Computed properties of SnGe2SiO8 (P-1)

This crystal was modelled from Ge3SiO8 (C2/m; itself made from GeO2 by substitution) by replacing 33.3% of the Ge by Sn in an ordered pattern.

How was it computed?
PBEsol: plane-wave DFT, gave the structure
HSE03: hybrid DFT, at the PBEsol geometry
SevenNet-l3i5+D3(BJ): machine-learned potential, relaxed for itself

Computing times, on virtual CPUs of a shared Intel Xeon (Granite Rapids) server
Method | k-points | One run
PBEsol | 5×5×6 | 80 s on 1 CPU
r2SCAN+D3(BJ) | 5×5×6 | 49 s on 1 CPU
HSE03 | 3×3×3 | 3.8 min on 1 CPU
SevenNet-l3i5+D3(BJ) | n/a | 1.3 s on 1 CPU
One run is the wall time to compute the 12-atom cell from scratch, at fixed geometry with those k-points, plus any analysis of its bands, orbitals and charges, which differs between methods.

Where are the atoms?
Triclinic, P-1 (No. 2), with a = 4.475 Å, b = 5.303 Å, c = 5.304 Å, α = 67.0°, β = 89.2°, γ = 89.2°
O 2i (0.301, 0.646, 0.170), 2i (0.787, 0.368, 0.336), 2i (0.337, 0.168, 0.641), 2i (0.191, 0.161, 0.128)
Si 1h (1/2, 1/2, 1/2)
Sn 1b (0, 0, 1/2)
Ge 1d (1/2, 0, 0), 1c (0, 1/2, 0)

Si has 6 O at 1.79 to 1.85 Å; Sn has 6 O at 2.01 to 2.05 Å; Ge has 6 O at 1.86 to 1.96 Å.

What does the calculation predict?
Band gap (eV): PBEsol gives 1.80, HSE03 gives 3.48
Formation energy (eV/atom): PBEsol gives −1.944, SevenNet-l3i5+D3(BJ) gives −1.918
Volume per atom (Å³): PBEsol gives 9.65, SevenNet-l3i5+D3(BJ) gives 9.76
Bulk modulus (GPa): PBEsol gives 232, SevenNet-l3i5+D3(BJ) gives 220
Harmonic-mean electron mass (m_e): PBEsol gives 0.256
Harmonic-mean hole mass (m_e): PBEsol gives 1.33

In PBEsol the gap is direct; the valence edge is mainly O p; the conduction edge is mainly O s and Ge s.

What is known of its stability?
At 0 K, PBEsol finds no imaginary vibration at the zone centre. Its PBEsol energy of mixing from Ge3SiO8 and Sn3SiO8 in the C2/m structure is +27 meV/atom.